Relaxed structures: TaTe2

Sheets with different numbers of (0001) layers were taken from layered TaTe2, stacked as in the bulk. Each sheet stands free in vacuum, and its atoms and in-plane lattice relaxed.

TaTe2 (P-6m2), relaxed in LDA (SIESTA):
{"group": "P-6m2", "cell": {"a": 3.631, "c": 26.502}, "sites": [["Ta", "1a", 0, 0, 0], ["Ta", "1d", "1/3", "2/3", 0.5], ["Ta", "2g", 0, 0, 0.2479], ["Te", "2g", 0, 0, 0.4312], ["Te", "2h", "1/3", "2/3", 0.0686], ["Te", "2i", "2/3", "1/3", 0.1797], ["Te", "2i", "2/3", "1/3", 0.3169]]}

A sheet of TaTe2 (P-6m2), 1 layer, relaxed in r2SCAN+D3(BJ) (our DFT code):
3
Lattice="3.6926 0 0 -1.8463 3.1979 0 0 0 16.6736" pbc="T T F"
Te 0 2.132 6.526
Ta 0 0 8.337
Te 0 2.132 10.148

A sheet of TaTe2 (P-6m2), 1 layer, relaxed in rVV10 (our DFT code):
3
Lattice="3.7357 0 0 -1.8679 3.2353 0 0 0 16.6736" pbc="T T F"
Te 0 2.157 6.492
Ta 0 0 8.337
Te 0 2.157 10.181

A sheet of TaTe2 (P-6m2), 1 layer, relaxed in LDA (SIESTA):
3
Lattice="3.6328 0 0 -1.8164 3.1461 0 0 0 16.6736" pbc="T T F"
Te 0 2.097 6.507
Ta 0 0 8.337
Te 0 2.097 10.167

A sheet of TaTe2 (P-6m2), 2 layers, relaxed in r2SCAN+D3(BJ) (our DFT code):
6
Lattice="3.6878 0 0 -1.8439 3.1938 0 0 0 23.5574" pbc="T T F"
Te 0 2.129 6.51
Ta 0 0 8.332
Te 0 2.129 10.131
Te 1.844 1.065 13.424
Ta 0 0 15.223
Te 1.844 1.065 17.045

A sheet of TaTe2 (P-6m2), 2 layers, relaxed in rVV10 (our DFT code):
6
Lattice="3.7355 0 0 -1.8678 3.2351 0 0 0 23.5574" pbc="T T F"
Te 0 2.157 6.463
Ta 0 0 8.32
Te 0 2.157 10.151
Te 1.868 1.078 13.404
Ta 0 0 15.235
Te 1.868 1.078 17.092

A sheet of TaTe2 (P-6m2), 2 layers, relaxed in LDA (SIESTA):
6
Lattice="3.624 0 0 -1.812 3.1384 0 0 0 23.5574" pbc="T T F"
Te 0 2.092 6.64
Ta 0 0 8.495
Te 0 2.092 10.302
Te 1.812 1.046 13.253
Ta 0 0 15.06
Te 1.812 1.046 16.915

A sheet of TaTe2 (P-6m2), 4 layers, relaxed in r2SCAN+D3(BJ) (our DFT code):
12
Lattice="3.6847 0 0 -1.8424 3.1911 0 0 0 37.4723" pbc="T T F"
Te 0 2.127 6.529
Ta 0 0 8.355
Te 0 2.127 10.153
Te 1.842 1.064 13.427
Ta 0 0 15.229
Te 1.842 1.064 17.04
Te 0 0 20.358
Ta 0 2.127 22.166
Te 0 0 23.977
Te 1.842 1.064 27.318
Ta 0 0 29.122
Te 1.842 1.064 30.942

A sheet of TaTe2 (P-6m2), 4 layers, relaxed in rVV10 (our DFT code):
12
Lattice="3.7347 0 0 -1.8674 3.2344 0 0 0 37.4723" pbc="T T F"
Te 0 2.156 6.417
Ta 0 0 8.279
Te 0 2.156 10.108
Te 1.867 1.078 13.359
Ta 0 0 15.195
Te 1.867 1.078 17.041
Te 0 0 20.351
Ta 0 2.156 22.193
Te 0 0 24.04
Te 1.867 1.078 27.368
Ta 0 0 29.205
Te 1.867 1.078 31.058

A sheet of TaTe2 (P-6m2), 4 layers, relaxed in LDA (SIESTA):
12
Lattice="3.6233 0 0 -1.8116 3.1378 0 0 0 37.4723" pbc="T T F"
Te 0 2.092 6.906
Ta 0 0 8.768
Te 0 2.092 10.574
Te 1.812 1.046 13.522
Ta 0 0 15.335
Te 1.812 1.046 17.166
Te 0 0 20.206
Ta 0 2.092 22.032
Te 0 0 23.864
Te 1.812 1.046 26.92
Ta 0 0 28.736
Te 1.812 1.046 30.584
